Relaxed structures: Li2CaThTe4

One point defect at a time was put into Li2CaThTe4: Li vacancy (site 1 of 2); Li vacancy (site 2 of 2); Cu interstitial. The perfect cell has 32 atoms. Its lattice was held, and the atoms relaxed.

Li2CaThTe4 (P2/m), relaxed in PBEsol:
{"group": "P2/m", "cell": {"a": 7.355, "b": 4.419, "c": 7.554, "beta": 109.64}, "sites": [["Ca", "1e", 0.5, 0.5, 0], ["Li", "1a", 0, 0, 0], ["Li", "1f", 0, 0.5, 0.5], ["Te", "2m", 0.2397, 0, 0.7439], ["Te", "2n", 0.2367, 0.5, 0.2498], ["Th", "1g", 0.5, 0, 0.5]]}

A neutral Li vacancy (site 1 of 2) in Li2CaThTe4 (P2/m), 32-atom cell, relaxed in r2SCAN:
{"group": "C2/m", "cell": {"a": 17.58, "b": 8.979, "c": 12.38, "beta": 91.35}, "sites": [["Ca", "8j", 0.1231, 0.249, 0.2472], ["Li", "2b", 0, 0.5, 0], ["Li", "4i", 0.2499, 0.5, 0.5007], ["Li", "8j", 0.1263, 0.247, 0.7522], ["Te", "4i", 0.0038, 0.5, 0.7507], ["Te", "4i", 0.0043, 0, 0.7489], ["Te", "4i", 0.2486, 0, 0.7474], ["Te", "4i", 0.249, 0.5, 0.7484], ["Te", "8j", 0.1245, 0.2554, 0.9931], ["Te", "8j", 0.1265, 0.2507, 0.5043], ["Th", "2c", 0, 0, 0.5], ["Th", "2d", 0, 0.5, 0.5], ["Th", "4i", 0.2466, 0, 0.9993]]}

A neutral Li vacancy (site 1 of 2) in Li2CaThTe4 (P2/m), 32-atom cell, relaxed in PBEsol:
{"group": "C2/m", "cell": {"a": 17.182, "b": 8.837, "c": 12.186, "beta": 91.62}, "sites": [["Ca", "8j", 0.1228, 0.2487, 0.2471], ["Li", "2b", 0, 0.5, 0], ["Li", "4i", 0.25, 0.5, 0.5005], ["Li", "8j", 0.1267, 0.2477, 0.7515], ["Te", "4i", 0.0057, 0.5, 0.7523], ["Te", "4i", 0.0063, 0, 0.7511], ["Te", "4i", 0.2472, 0.5, 0.7469], ["Te", "4i", 0.2476, 0, 0.7458], ["Te", "8j", 0.1222, 0.2538, 0.9922], ["Te", "8j", 0.1285, 0.2505, 0.5049], ["Th", "2c", 0, 0, 0.5], ["Th", "2d", 0, 0.5, 0.5], ["Th", "4i", 0.2473, 0, 0.9993]]}

A neutral Li vacancy (site 2 of 2) in Li2CaThTe4 (P2/m), 32-atom cell, relaxed in r2SCAN:
{"group": "C2/m", "cell": {"a": 17.58, "b": 8.979, "c": 12.38, "beta": 91.35}, "sites": [["Ca", "2a", 0, 0, 0], ["Ca", "2b", 0, 0.5, 0], ["Ca", "4i", 0.247, 0, 0.4984], ["Li", "2d", 0, 0.5, 0.5], ["Li", "4i", 0.2497, 0.5, 0.0004], ["Li", "8j", 0.124, 0.2456, 0.253], ["Te", "4i", 0.0012, 0, 0.2558], ["Te", "4i", 0.0021, 0.5, 0.2556], ["Te", "4i", 0.2493, 0.5, 0.2451], ["Te", "4i", 0.2493, 0, 0.243], ["Te", "8j", 0.1236, 0.2551, 0.4992], ["Te", "8j", 0.1278, 0.2507, 0.0011], ["Th", "8j", 0.1238, 0.2487, 0.7495]]}

A neutral Li vacancy (site 2 of 2) in Li2CaThTe4 (P2/m), 32-atom cell, relaxed in PBEsol:
{"group": "C2/m", "cell": {"a": 17.182, "b": 8.837, "c": 12.186, "beta": 91.62}, "sites": [["Ca", "2a", 0, 0, 0], ["Ca", "2b", 0, 0.5, 0], ["Ca", "4i", 0.2478, 0, 0.4984], ["Li", "2d", 0, 0.5, 0.5], ["Li", "4i", 0.2499, 0.5, 0.0007], ["Li", "8j", 0.1242, 0.2469, 0.2525], ["Te", "4i", 0.003, 0, 0.2578], ["Te", "4i", 0.004, 0.5, 0.2562], ["Te", "4i", 0.2468, 0.5, 0.2444], ["Te", "4i", 0.2472, 0, 0.2421], ["Te", "8j", 0.1213, 0.2536, 0.4978], ["Te", "8j", 0.1294, 0.2505, 0.0028], ["Th", "8j", 0.124, 0.2488, 0.7493]]}

A neutral Cu interstitial in Li2CaThTe4 (P2/m), 32-atom cell, relaxed in r2SCAN:
33
Lattice="0 -8.9793 0 4.9622 -4.4897 7.2554 -10.0512 0 7.2278" pbc="T T T"
Te -2.424 -8.979 1.838
Te -2.427 -4.49 1.838
Te 1.223 -6.704 1.892
Te 1.223 -2.275 1.892
Cu -0.045 -4.49 2.76
Th -4.982 -8.979 3.639
Li -1.259 -7.005 3.691
Th -4.983 -4.49 3.664
Li -1.259 -1.974 3.691
Te -7.51 -8.979 5.426
Te -3.642 -6.739 5.433
Te -7.495 -4.49 5.429
Te 0.026 -4.49 5.388
Te -3.642 -2.24 5.433
Te 0.003 -8.979 5.451
Ca 1.286 -11.232 7.247
Ca 1.286 -6.727 7.247
Li -2.515 -4.49 7.243
Li -9.965 -8.979 7.269
Li -2.503 -8.979 7.298
Ca -6.23 -6.743 7.271
Ca -6.23 -2.236 7.271
Te -1.291 -11.215 9.076
Te -4.955 -8.979 9.115
Te -1.291 -6.744 9.076
Te -4.886 -4.49 9.066
Li -3.721 -11.218 10.879
Th -7.481 -8.979 10.905
Li -3.721 -6.741 10.879
Th -7.318 -4.49 10.948
Te -6.129 -11.187 12.736
Te -6.129 -6.771 12.736
Li -4.945 -8.979 14.318

A neutral Cu interstitial in Li2CaThTe4 (P2/m), 32-atom cell, relaxed in PBEsol:
33
Lattice="0 -8.8373 0 4.8326 -4.4186 7.1029 -9.8778 0 7.1368" pbc="T T T"
Te -2.355 -8.837 1.816
Te 1.192 -6.599 1.841
Te -2.406 -4.419 1.806
Te 1.192 -2.239 1.841
Cu -0.048 -4.419 2.686
Th -4.897 -8.837 3.585
Li -1.257 -6.837 3.609
Th -4.929 -4.419 3.614
Li -1.257 -2.001 3.609
Te -0.053 -8.837 5.334
Te -0.022 -4.419 5.278
Te -3.57 -6.626 5.36
Te -7.41 -4.419 5.367
Te -3.57 -2.211 5.36
Ca 1.216 -11.06 7.102
Li -2.48 -8.837 7.149
Ca 1.216 -6.614 7.102
Li -2.475 -4.419 7.103
Li -9.799 -8.837 7.19
Ca -6.123 -6.638 7.165
Ca -6.123 -2.199 7.165
Te -1.342 -11.042 8.886
Te -1.342 -6.632 8.886
Te -4.777 -4.419 8.928
Te -4.857 -8.837 8.986
Li -3.688 -11.043 10.705
Li -3.688 -6.632 10.705
Th -7.365 -8.837 10.756
Th -7.179 -4.419 10.792
Te -2.577 -4.419 12.455
Te -6.023 -11.007 12.573
Te -6.023 -6.667 12.573
Li -4.913 -8.837 14.128
